Computed properties of HfPtS2Te2 (Pm)

The starting structure is that of PtSSe (P3m1), with Se replaced by Te and half of the Pt replaced by Hf in one ordered arrangement.

Method
PBE+D3(BJ): plane-wave DFT (VASP), gave the structure

Computing times, on virtual CPUs of a shared server
Method | k-points | One run
PBE+D3(BJ) (VASP) | 6×10×6 | 2.9 min on 1 CPU
One run is the wall time to compute the 6-atom cell from scratch, at fixed geometry with those k-points, plus any analysis of its bands, orbitals and charges, which differs between methods.

The density of states is a broadened average over interpolated bands, and can be 20% or more from the value at the Fermi level itself. The formation energy's elemental references include the S8 molecule.

Structure
{"space_group": "Pm (No. 6)", "abc_angstrom": [6.02, 3.764, 6.117], "angles": [90, 92.85, 90], "sites": [["S", "1a", 0.7449, 0, 0.1871], ["S", "1b", 0.7582, 0.5, 0.6553], ["Te", "1b", 0.2966, 0.5, 0.9998], ["Te", "1a", 0.2559, 0, 0.4858], ["Hf", "1a", 0.9535, 0, 0.8627], ["Pt", "1b", 0.9909, 0.5, 0.3093]]}

Properties
Formation energy (eV/atom): PBE+D3(BJ) gives −0.748
Volume per atom (Å³): PBE+D3(BJ) gives 23.07
Density of states at E_F (states/eV per atom): PBE+D3(BJ) gives 0.19

It has no band gap in PBE+D3(BJ), and the states at the Fermi level are mainly Te p, Pt d and S p.